Relaxed structures: U3Si

Biaxial strain was applied to U3Si in the (100) plane. Positive strain is tensile. The atoms and the rest of the lattice relaxed, so that the only stress is the imposed one.

U3Si (I4/mcm), relaxed in r2SCAN+rVV10:
{"group": "I4/mcm", "cell": {"a": 5.923, "c": 8.52}, "sites": [["Si", "4a", 0, 0, 0.25], ["U", "4b", 0, 0.5, 0.25], ["U", "8h", 0.2187, 0.2813, 0.5]]}

U3Si (I4/mcm), relaxed in HSE06:
{"group": "I4/mcm", "cell": {"a": 5.884, "c": 8.586}, "sites": [["Si", "4a", 0, 0, 0.25], ["U", "4b", 0, 0.5, 0.25], ["U", "8h", 0.2181, 0.2819, 0.5]]}

U3Si (I4/mcm), relaxed in HISS:
{"group": "I4/mcm", "cell": {"a": 5.905, "c": 8.575}, "sites": [["Si", "4a", 0, 0, 0.25], ["U", "4b", 0, 0.5, 0.25], ["U", "8h", 0.2185, 0.2815, 0.5]]}

U3Si (I4/mcm), +0.8% biaxial strain in the (100) plane, relaxed in r2SCAN:
{"group": "Ibam", "cell": {"a": 5.927, "b": 6.003, "c": 8.603}, "sites": [["Si", "4a", 0, 0, 0.25], ["U", "4b", 0, 0.5, 0.25], ["U", "8j", 0.2189, 0.2812, 0]]}

U3Si (I4/mcm), +0.8% biaxial strain in the (100) plane, relaxed in PBEsol:
{"group": "Ibam", "cell": {"a": 5.879, "b": 5.957, "c": 8.487}, "sites": [["Si", "4a", 0, 0, 0.25], ["U", "4b", 0, 0.5, 0.25], ["U", "8j", 0.2184, 0.2817, 0]]}

U3Si (I4/mcm), +0.8% biaxial strain in the (100) plane, relaxed in HSE06:
{"group": "Ibam", "cell": {"a": 5.861, "b": 5.932, "c": 8.652}, "sites": [["Si", "4a", 0, 0, 0.25], ["U", "4b", 0, 0.5, 0.25], ["U", "8j", 0.2185, 0.2816, 0]]}

U3Si (I4/mcm), +1.6% biaxial strain in the (100) plane, relaxed in r2SCAN:
{"group": "Ibam", "cell": {"a": 5.9, "b": 6.051, "c": 8.672}, "sites": [["Si", "4a", 0, 0, 0.25], ["U", "4b", 0, 0.5, 0.25], ["U", "8j", 0.2188, 0.2815, 0]]}

U3Si (I4/mcm), +1.6% biaxial strain in the (100) plane, relaxed in PBEsol:
{"group": "Ibam", "cell": {"a": 5.851, "b": 6.004, "c": 8.554}, "sites": [["Si", "4a", 0, 0, 0.25], ["U", "4b", 0, 0.5, 0.25], ["U", "8j", 0.2181, 0.2821, 0.5]]}

U3Si (I4/mcm), +1.6% biaxial strain in the (100) plane, relaxed in HSE06:
{"group": "Ibam", "cell": {"a": 5.837, "b": 5.979, "c": 8.72}, "sites": [["Si", "4a", 0, 0, 0.25], ["U", "4b", 0, 0.5, 0.25], ["U", "8j", 0.219, 0.2812, 0]]}

U3Si (I4/mcm), +2.4% biaxial strain in the (100) plane, relaxed in r2SCAN:
{"group": "Ibam", "cell": {"a": 5.874, "b": 6.099, "c": 8.74}, "sites": [["Si", "4a", 0, 0, 0.25], ["U", "4b", 0, 0.5, 0.25], ["U", "8j", 0.2186, 0.2819, 0.5]]}

U3Si (I4/mcm), +2.4% biaxial strain in the (100) plane, relaxed in PBEsol:
{"group": "Ibam", "cell": {"a": 5.823, "b": 6.051, "c": 8.622}, "sites": [["Si", "4a", 0, 0, 0.25], ["U", "4b", 0, 0.5, 0.25], ["U", "8j", 0.2169, 0.2837, 0.5]]}

U3Si (I4/mcm), +2.4% biaxial strain in the (100) plane, relaxed in r2SCAN+rVV10:
{"group": "Ibam", "cell": {"a": 5.843, "b": 6.065, "c": 8.726}, "sites": [["Si", "4a", 0, 0, 0.25], ["U", "4b", 0, 0.5, 0.25], ["U", "8j", 0.2181, 0.2825, 0.5]]}

U3Si (I4/mcm), +2.4% biaxial strain in the (100) plane, relaxed in HSE06:
{"group": "Ibam", "cell": {"a": 5.814, "b": 6.026, "c": 8.789}, "sites": [["Si", "4a", 0, 0, 0.25], ["U", "4b", 0, 0.5, 0.25], ["U", "8j", 0.2196, 0.2808, 0]]}

U3Si (I4/mcm), +2.4% biaxial strain in the (100) plane, relaxed in HISS:
{"group": "Ibam", "cell": {"a": 5.831, "b": 6.045, "c": 8.785}, "sites": [["Si", "4a", 0, 0, 0.25], ["U", "4b", 0, 0.5, 0.25], ["U", "8j", 0.221, 0.2795, 0]]}

U3Si (I4/mcm), +2.4% biaxial strain in the (100) plane, other dimensions held, relaxed in r2SCAN:
{"group": "Ibam", "cell": {"a": 5.956, "b": 6.099, "c": 8.74}, "sites": [["Si", "4a", 0, 0, 0.25], ["U", "4b", 0, 0.5, 0.25], ["U", "8j", 0.2195, 0.2808, 0]]}

U3Si (I4/mcm), +2.4% biaxial strain in the (100) plane, other dimensions held, relaxed in PBEsol:
{"group": "Ibam", "cell": {"a": 5.91, "b": 6.051, "c": 8.622}, "sites": [["Si", "4a", 0, 0, 0.25], ["U", "4b", 0, 0.5, 0.25], ["U", "8j", 0.2182, 0.2821, 0.5]]}

U3Si (I4/mcm), +2.4% biaxial strain in the (100) plane, other dimensions held, relaxed in HSE06:
{"group": "Ibam", "cell": {"a": 5.885, "b": 6.026, "c": 8.789}, "sites": [["Si", "4a", 0, 0, 0.25], ["U", "4b", 0, 0.5, 0.25], ["U", "8j", 0.2199, 0.2803, 0]]}
